Relaxed structures: Si

In pure Si, one Si atom in 36 was replaced by F, Nb or Rh. All runs used one cell of 36 atoms, in which the atoms and the lattice relaxed.

F substituting for Si in Si (P63/mmc), 1 in 36, spin-polarized, relaxed in r2SCAN (VASP):
{"group": "R3m", "cell": {"a": 11.441, "c": 19.169}, "sites": [["F", "3a", 0, 0, 0.8169], ["Si", "3a", 0, 0, 0.0803], ["Si", "3a", 0, 0, 0.204], ["Si", "3a", 0, 0, 0.4114], ["Si", "3a", 0, 0, 0.5352], ["Si", "3a", 0, 0, 0.7314], ["Si", "9b", 0.2201, 0.1101, 0.9155], ["Si", "9b", 0.2203, 0.4406, 0.3656], ["Si", "9b", 0.2214, 0.4429, 0.2428], ["Si", "9b", 0.2218, 0.4436, 0.0366], ["Si", "9b", 0.2219, 0.4438, 0.704], ["Si", "9b", 0.2219, 0.4439, 0.9124], ["Si", "18c", 0.0001, 0.3286, 0.8694], ["Si", "18c", 0.0013, 0.3341, 0.4122]]}

F substituting for Si in Si (P63/mmc), 1 in 36, spin-polarized, relaxed in PBEsol (VASP):
{"group": "R3m", "cell": {"a": 11.398, "c": 19.154}, "sites": [["F", "3a", 0, 0, 0.1496], ["Si", "3a", 0, 0, 0.0629], ["Si", "3a", 0, 0, 0.4151], ["Si", "3a", 0, 0, 0.5382], ["Si", "3a", 0, 0, 0.7448], ["Si", "3a", 0, 0, 0.8685], ["Si", "9b", 0.2086, 0.1043, 0.2484], ["Si", "9b", 0.2199, 0.4397, 0.6982], ["Si", "9b", 0.2212, 0.4424, 0.5756], ["Si", "9b", 0.2216, 0.4433, 0.3703], ["Si", "9b", 0.2217, 0.4434, 0.2462], ["Si", "9b", 0.222, 0.111, 0.3706], ["Si", "18c", 0.0013, 0.3345, 0.7459], ["Si", "18c", 0.0071, 0.3401, 0.8697]]}

Nb substituting for Si in Si (P63/mmc), 1 in 36, spin-polarized, relaxed in r2SCAN (VASP):
{"group": "R3m", "cell": {"a": 11.535, "c": 19.126}, "sites": [["Nb", "3a", 0, 0, 0.868], ["Si", "3a", 0, 0, 0.0765], ["Si", "3a", 0, 0, 0.2013], ["Si", "3a", 0, 0, 0.4095], ["Si", "3a", 0, 0, 0.5339], ["Si", "3a", 0, 0, 0.7365], ["Si", "9b", 0.2158, 0.4316, 0.5809], ["Si", "9b", 0.2211, 0.4422, 0.7036], ["Si", "9b", 0.2213, 0.4427, 0.3657], ["Si", "9b", 0.2216, 0.4432, 0.2418], ["Si", "9b", 0.222, 0.4441, 0.0344], ["Si", "9b", 0.2222, 0.4444, 0.9099], ["Si", "18c", 0.0001, 0.3348, 0.0768], ["Si", "18c", 0.0005, 0.3343, 0.8674]]}

Nb substituting for Si in Si (P63/mmc), 1 in 36, spin-polarized, relaxed in PBEsol (VASP):
{"group": "R3m", "cell": {"a": 11.518, "c": 19.087}, "sites": [["Nb", "3a", 0, 0, 0.2014], ["Si", "3a", 0, 0, 0.0704], ["Si", "3a", 0, 0, 0.4098], ["Si", "3a", 0, 0, 0.5346], ["Si", "3a", 0, 0, 0.7429], ["Si", "3a", 0, 0, 0.8673], ["Si", "9b", 0.2163, 0.4326, 0.9142], ["Si", "9b", 0.2212, 0.4423, 0.037], ["Si", "9b", 0.2214, 0.4427, 0.699], ["Si", "9b", 0.2217, 0.4433, 0.5751], ["Si", "9b", 0.222, 0.4441, 0.3678], ["Si", "9b", 0.2221, 0.1111, 0.5766], ["Si", "18c", 0.0001, 0.3349, 0.4101], ["Si", "18c", 0.0002, 0.3326, 0.534]]}

Rh substituting for Si in Si (P63/mmc), 1 in 36, relaxed in r2SCAN (VASP):
{"group": "R3m", "cell": {"a": 11.453, "c": 19.053}, "sites": [["Rh", "3a", 0, 0, 0.1984], ["Si", "3a", 0, 0, 0.0757], ["Si", "3a", 0, 0, 0.4106], ["Si", "3a", 0, 0, 0.5347], ["Si", "3a", 0, 0, 0.7435], ["Si", "3a", 0, 0, 0.8678], ["Si", "9b", 0.2153, 0.1076, 0.244], ["Si", "9b", 0.2221, 0.111, 0.0341], ["Si", "9b", 0.2221, 0.4443, 0.368], ["Si", "9b", 0.2221, 0.1111, 0.577], ["Si", "9b", 0.2222, 0.4443, 0.5766], ["Si", "9b", 0.2222, 0.4444, 0.0347], ["Si", "18c", 0.0003, 0.3336, 0.7434], ["Si", "18c", 0.0007, 0.3315, 0.2009]]}

Rh substituting for Si in Si (P63/mmc), 1 in 36, relaxed in PBEsol (VASP):
{"group": "R3m", "cell": {"a": 11.442, "c": 19.014}, "sites": [["Rh", "3a", 0, 0, 0.1985], ["Si", "3a", 0, 0, 0.0766], ["Si", "3a", 0, 0, 0.4104], ["Si", "3a", 0, 0, 0.5346], ["Si", "3a", 0, 0, 0.7436], ["Si", "3a", 0, 0, 0.8679], ["Si", "9b", 0.2143, 0.1072, 0.2437], ["Si", "9b", 0.2218, 0.1109, 0.0343], ["Si", "9b", 0.2222, 0.1111, 0.5769], ["Si", "9b", 0.2222, 0.4443, 0.368], ["Si", "9b", 0.2222, 0.4443, 0.0345], ["Si", "9b", 0.2222, 0.4443, 0.5766], ["Si", "18c", 0.0003, 0.3335, 0.7434], ["Si", "18c", 0.0006, 0.3313, 0.201]]}
